Trigonal Zr8O13 from first principles

Zr8O13 was derived from Ti8O13 (R-3) by replacing Ti by Zr.

How was it computed?
The geometry is from PBE (VASP, 520 eV cutoff) under symmetry constraints. Single-point runs followed with the hybrid HSEsol (VASP). Values from the machine-learned potential MACE-MPA-0 follow a separate relaxation.

Computing times, on virtual CPUs of a shared server
Method | k-points | One run
PBE (VASP) | 3×3×3 | not given
r2SCAN (Quantum ESPRESSO) | 3×3×3 | 15 min on 8 CPUs
HSEsol (VASP) | 2×2×2 | not given
MACE-MPA-0 | n/a | under 1 s on 1 CPU
One run is the wall time to compute the 21-atom cell from scratch, at fixed geometry with those k-points, plus any analysis of its bands, orbitals and charges, which differs between methods.

Where are the atoms?
data_Zr8O13
_symmetry_space_group_name_H-M 'R-3'
_symmetry_Int_Tables_number 148
_cell_length_a 8.405
_cell_length_b 8.405
_cell_length_c 15.104
_cell_angle_alpha 90
_cell_angle_beta 90
_cell_angle_gamma 120
loop_
_atom_site_label
_atom_site_fract_x
_atom_site_fract_y
_atom_site_fract_z
O1 0 0 0
O2 0.2433 0.4206 0.0037
O3 0.0243 0.2072 0.1762
Zr1 0.2253 0.204 0.0827
Zr2 0 0 0.2788

Zr has 6 O at 2.01 to 2.26 Å.

What is known of its stability?
At 0 K, PBE finds it unstable, with imaginary vibration at the zone centre (down to 78i cm⁻¹).

What does the calculation predict?
Property | PBE | HSEsol | MACE-MPA-0
Band gap (eV) | 0.78 | 1.22 | n/a
Formation energy (eV/atom) | −3.112 | n/a | −3.125
Volume per atom (Å³) | 14.67 | n/a | 14.56
Bulk modulus (GPa) | 144 | n/a | 150
Harmonic-mean hole mass (m_e) | 0.66 | n/a | n/a
Shear modulus (GPa) | 60 | n/a | 29
Debye temperature from elasticity (K) | 470 | n/a | 330
Highest TO phonon at Γ (cm⁻¹) | 710 | n/a | 592

In PBE the gap is nearly direct; the valence edge is mainly Zr d; the conduction edge is mainly Zr d.